Relaxed structures: InP

In InP, one In atom in 16 was replaced by Co, Ni or Au. All runs used one cell of 32 atoms, in which the atoms and the lattice relaxed.

Co substituting for In in InP (F-43m), 1 in 16, spin-polarized, relaxed in r2SCAN:
{"group": "I-43m", "cell": {"a": 11.719}, "sites": [["Co", "2a", 0, 0, 0], ["In", "6b", 0, 0, 0.5], ["In", "24g", 0.0017, 0.246, 0.246], ["P", "8c", 0.1132, 0.1132, 0.1132], ["P", "24g", 0.125, 0.3737, 0.3737]]}

Co substituting for In in InP (F-43m), 1 in 16, spin-polarized, relaxed in PBEsol (doubtful):
{"group": "I-43m", "cell": {"a": 11.639}, "sites": [["Co", "2a", 0, 0, 0], ["In", "6b", 0, 0, 0.5], ["In", "24g", 0.0013, 0.2451, 0.2451], ["P", "8c", 0.1093, 0.1093, 0.1093], ["P", "24g", 0.125, 0.3733, 0.3733]]}

Ni substituting for In in InP (F-43m), 1 in 16, spin-polarized, relaxed in r2SCAN:
{"group": "I-43m", "cell": {"a": 11.717}, "sites": [["In", "6b", 0, 0, 0.5], ["In", "24g", 0.0006, 0.246, 0.246], ["Ni", "2a", 0, 0, 0], ["P", "8c", 0.1126, 0.1126, 0.1126], ["P", "24g", 0.1246, 0.3735, 0.3735]]}

Ni substituting for In in InP (F-43m), 1 in 16, spin-polarized, relaxed in PBEsol (doubtful):
{"group": "I-43m", "cell": {"a": 11.643}, "sites": [["In", "6b", 0, 0, 0.5], ["In", "24g", 0.0018, 0.2451, 0.2451], ["Ni", "2a", 0, 0, 0], ["P", "8c", 0.1098, 0.1098, 0.1098], ["P", "24g", 0.1252, 0.3734, 0.3734]]}

Au substituting for In in InP (F-43m), 1 in 16, relaxed in r2SCAN:
{"group": "I-43m", "cell": {"a": 11.77}, "sites": [["Au", "2a", 0, 0, 0], ["In", "6b", 0, 0, 0.5], ["In", "24g", 0.0016, 0.2479, 0.2479], ["P", "8c", 0.1192, 0.1192, 0.1192], ["P", "24g", 0.1253, 0.1253, 0.6257]]}

Au substituting for In in InP (F-43m), 1 in 16, relaxed in PBEsol:
{"group": "I-43m", "cell": {"a": 11.71}, "sites": [["Au", "2a", 0, 0, 0], ["In", "6b", 0, 0, 0.5], ["In", "24g", 0.002, 0.2479, 0.2479], ["P", "8c", 0.1186, 0.1186, 0.1186], ["P", "24g", 0.1252, 0.1252, 0.6259]]}
